Computed properties of Ag3In2GaSe6 (C2/m)

This crystal was built from AgInSe2 (R-3m) by replacing 33.3% of the In by Ga in an ordered pattern.

How was it computed?
The geometry is from PBEsol (VASP, 450 eV cutoff) under symmetry constraints. Single-point runs followed with the hybrid HSE06 (VASP). Values from the machine-learned potential PET-OMAD-S follow a separate relaxation.

Computing times, on virtual CPUs of a shared Intel Xeon server
Method | k-points | One run
PBEsol (VASP) | 6×6×5 | 4 min on 2 CPUs
r2SCAN (VASP) | 6×6×5 | 2.3 min on 12 CPUs
HSE06 (VASP) | 6×6×6 | 2.2 h on 16 CPUs
PET-OMAD-S | n/a | under 1 s on 1 CPU
One run is the wall time to compute the 12-atom cell from scratch, at fixed geometry with those k-points, plus any analysis of its bands, orbitals and charges, which differs between methods. HSE06 (VASP) takes its exact exchange from every second k-point along each axis.

HSE06 tends to make a metal's bands too wide and its moments too large, so a GGA is often nearer to measurement. The density of states is a broadened average over interpolated bands, and can be 20% or more from the value at the Fermi level itself. The k-mesh alone can make changes of about 3% in the density of states, so its trend here is hardly resolved.

What does the calculation predict?
Property | Method and value
Formation energy (eV/atom) | PBEsol gives −0.310, PET-OMAD-S gives −0.309
Volume per atom (Å³) | PBEsol gives 21.03, PET-OMAD-S gives 21.01
Bulk modulus (GPa) | PET-OMAD-S gives 70
Density of states within 0.4 eV of E_F (states/eV per atom) | PBEsol gives 0.35, HSE06 gives 0.20

It has no band gap in PBEsol, and the states at the Fermi level are mainly Se p and Ag d. It has none in HSE06 either.

What is known of its stability?
At 0 K, PET-OMAD-S finds no imaginary vibration at the zone centre. Its PBEsol energy of mixing from AgInSe2 and AgGaSe2 in the R-3m structure is +6 meV/atom.

Where are the atoms?
The crystal is monoclinic (C2/m). Its primitive cell in fractional coordinates:
a, b, c = 6.742, 6.739, 6.8 Å; α, β, γ = 99.57°, 70.59°, 120.01°
Se 0.5812 0.6803 0.2548
Se 0.9009 0.3197 0.2548
Se 0.2632 0 0.2597
Se 0.0991 0.6803 0.7452
Se 0.4188 0.3197 0.7452
Se 0.7368 0 0.7403
Ag 0 0 0
Ag 0.33 0.6599 0
Ag 0.67 0.3401 0
Ga 0.5 0 0.5
In 0.8343 0.6686 0.5
In 0.1657 0.3314 0.5